Relaxed structures: Ta5NbRh2

In Ta5NbRh2, one Nb atom in 4 was replaced by Ti or W. All runs used one cell of 32 atoms, in which the atoms and the lattice relaxed.

Ta5NbRh2 (P-4m2), relaxed in r2SCAN+SOC:
{"group": "P-4m2", "cell": {"a": 5.148, "c": 5.119}, "sites": [["Nb", "1d", 0, 0, 0.5], ["Rh", "2g", 0, 0.5, 0.2485], ["Ta", "1a", 0, 0, 0], ["Ta", "4k", 0.2504, 0.5, 0.7505]]}

Ta5NbRh2 (P-4m2), relaxed in HSE06:
{"group": "P-4m2", "cell": {"a": 5.14, "c": 5.112}, "sites": [["Nb", "1d", 0, 0, 0.5], ["Rh", "2g", 0, 0.5, 0.2486], ["Ta", "1a", 0, 0, 0], ["Ta", "4k", 0.2503, 0.5, 0.7503]]}

Ta5NbRh2 (P-4m2), relaxed in HISS:
{"group": "P-4m2", "cell": {"a": 5.131, "c": 5.101}, "sites": [["Nb", "1d", 0, 0, 0.5], ["Rh", "2g", 0, 0.5, 0.2487], ["Ta", "1a", 0, 0, 0], ["Ta", "4k", 0.2503, 0.5, 0.7504]]}

Ti substituting for Nb in Ta5NbRh2 (P-4m2), 1 in 4, relaxed in r2SCAN:
{"group": "I-4m2", "cell": {"a": 10.288, "c": 10.224}, "sites": [["Nb", "2b", 0, 0, 0.5], ["Nb", "4f", 0, 0.5, 0.5002], ["Rh", "8i", 0, 0.2493, 0.8747], ["Rh", "8i", 0, 0.2504, 0.3742], ["Ta", "2c", 0, 0.5, 0.25], ["Ta", "2d", 0, 0.5, 0.75], ["Ta", "4e", 0, 0, 0.2491], ["Ta", "16j", 0.125, 0.249, 0.1248], ["Ta", "16j", 0.1253, 0.2499, 0.625], ["Ti", "2a", 0, 0, 0]]}

Ti substituting for Nb in Ta5NbRh2 (P-4m2), 1 in 4, relaxed in PBEsol:
{"group": "I-4m2", "cell": {"a": 10.23, "c": 10.16}, "sites": [["Nb", "2b", 0, 0, 0.5], ["Nb", "4f", 0, 0.5, 0.5002], ["Rh", "8i", 0, 0.2495, 0.8748], ["Rh", "8i", 0, 0.2506, 0.3742], ["Ta", "2c", 0, 0.5, 0.25], ["Ta", "2d", 0, 0.5, 0.75], ["Ta", "4e", 0, 0, 0.2487], ["Ta", "16j", 0.125, 0.2489, 0.1247], ["Ta", "16j", 0.1253, 0.2496, 0.625], ["Ti", "2a", 0, 0, 0]]}

Ti substituting for Nb in Ta5NbRh2 (P-4m2), 1 in 4, relaxed in r2SCAN+SOC:
{"group": "I-4m2", "cell": {"a": 10.288, "c": 10.216}, "sites": [["Nb", "2b", 0, 0, 0.5], ["Nb", "4f", 0, 0.5, 0.5002], ["Rh", "8i", 0, 0.2494, 0.8747], ["Rh", "8i", 0, 0.2505, 0.3742], ["Ta", "2c", 0, 0.5, 0.25], ["Ta", "2d", 0, 0.5, 0.75], ["Ta", "4e", 0, 0, 0.249], ["Ta", "16j", 0.1251, 0.2488, 0.1248], ["Ta", "16j", 0.1253, 0.2497, 0.6251], ["Ti", "2a", 0, 0, 0]]}

Ti substituting for Nb in Ta5NbRh2 (P-4m2), 1 in 4, relaxed in HSE06:
{"group": "I-4m2", "cell": {"a": 10.272, "c": 10.205}, "sites": [["Nb", "2b", 0, 0, 0.5], ["Nb", "4f", 0, 0.5, 0.5002], ["Rh", "8i", 0, 0.2497, 0.8746], ["Rh", "8i", 0, 0.2505, 0.3742], ["Ta", "2c", 0, 0.5, 0.25], ["Ta", "2d", 0, 0.5, 0.75], ["Ta", "4e", 0, 0, 0.2491], ["Ta", "16j", 0.125, 0.2488, 0.1247], ["Ta", "16j", 0.1252, 0.2497, 0.6249], ["Ti", "2a", 0, 0, 0]]}

Ti substituting for Nb in Ta5NbRh2 (P-4m2), 1 in 4, relaxed in HISS:
{"group": "I-4m2", "cell": {"a": 10.252, "c": 10.184}, "sites": [["Nb", "2b", 0, 0, 0.5], ["Nb", "4f", 0, 0.5, 0.5002], ["Rh", "8i", 0, 0.2499, 0.8744], ["Rh", "8i", 0, 0.2503, 0.3743], ["Ta", "2c", 0, 0.5, 0.25], ["Ta", "2d", 0, 0.5, 0.75], ["Ta", "4e", 0, 0, 0.2491], ["Ta", "16j", 0.125, 0.2488, 0.1246], ["Ta", "16j", 0.1253, 0.2498, 0.625], ["Ti", "2a", 0, 0, 0]]}

W substituting for Nb in Ta5NbRh2 (P-4m2), 1 in 4, relaxed in r2SCAN:
{"group": "I-4m2", "cell": {"a": 10.279, "c": 10.237}, "sites": [["Nb", "2b", 0, 0, 0.5], ["Nb", "4f", 0, 0.5, 0.0004], ["Rh", "8i", 0, 0.2493, 0.8735], ["Rh", "8i", 0, 0.25, 0.3734], ["Ta", "2c", 0, 0.5, 0.25], ["Ta", "2d", 0, 0.5, 0.75], ["Ta", "4e", 0, 0, 0.2484], ["Ta", "16j", 0.1249, 0.248, 0.1244], ["Ta", "16j", 0.1253, 0.2499, 0.6248], ["W", "2a", 0, 0, 0]]}

W substituting for Nb in Ta5NbRh2 (P-4m2), 1 in 4, relaxed in PBEsol:
{"group": "I-4m2", "cell": {"a": 10.22, "c": 10.179}, "sites": [["Nb", "2b", 0, 0, 0.5], ["Nb", "4f", 0, 0.5, 0.0003], ["Rh", "8i", 0, 0.2494, 0.8735], ["Rh", "8i", 0, 0.2501, 0.3734], ["Ta", "2c", 0, 0.5, 0.25], ["Ta", "2d", 0, 0.5, 0.75], ["Ta", "4e", 0, 0, 0.2486], ["Ta", "16j", 0.1249, 0.2482, 0.1244], ["Ta", "16j", 0.1253, 0.25, 0.6247], ["W", "2a", 0, 0, 0]]}

W substituting for Nb in Ta5NbRh2 (P-4m2), 1 in 4, relaxed in r2SCAN+SOC:
{"group": "I-4m2", "cell": {"a": 10.278, "c": 10.231}, "sites": [["Nb", "2b", 0, 0, 0.5], ["Nb", "4f", 0, 0.5, 0.0004], ["Rh", "8i", 0, 0.2492, 0.8736], ["Rh", "8i", 0, 0.2499, 0.3736], ["Ta", "2c", 0, 0.5, 0.25], ["Ta", "2d", 0, 0.5, 0.75], ["Ta", "4e", 0, 0, 0.2486], ["Ta", "16j", 0.1249, 0.248, 0.1245], ["Ta", "16j", 0.1253, 0.2501, 0.6249], ["W", "2a", 0, 0, 0]]}

W substituting for Nb in Ta5NbRh2 (P-4m2), 1 in 4, relaxed in HSE06:
{"group": "I-4m2", "cell": {"a": 10.263, "c": 10.215}, "sites": [["Nb", "2b", 0, 0, 0.5], ["Nb", "4f", 0, 0.5, 0.0005], ["Rh", "8i", 0, 0.2494, 0.8734], ["Rh", "8i", 0, 0.2499, 0.3736], ["Ta", "2c", 0, 0.5, 0.25], ["Ta", "2d", 0, 0.5, 0.75], ["Ta", "4e", 0, 0, 0.2486], ["Ta", "16j", 0.1249, 0.248, 0.1244], ["Ta", "16j", 0.1252, 0.2501, 0.6249], ["W", "2a", 0, 0, 0]]}

W substituting for Nb in Ta5NbRh2 (P-4m2), 1 in 4, relaxed in HISS:
{"group": "I-4m2", "cell": {"a": 10.245, "c": 10.192}, "sites": [["Nb", "2b", 0, 0, 0.5], ["Nb", "4f", 0, 0.5, 0.0006], ["Rh", "8i", 0, 0.2495, 0.8733], ["Rh", "8i", 0, 0.2499, 0.3738], ["Ta", "2c", 0, 0.5, 0.25], ["Ta", "2d", 0, 0.5, 0.75], ["Ta", "4e", 0, 0, 0.2487], ["Ta", "16j", 0.1249, 0.2478, 0.1243], ["Ta", "16j", 0.1253, 0.2501, 0.6249], ["W", "2a", 0, 0, 0]]}
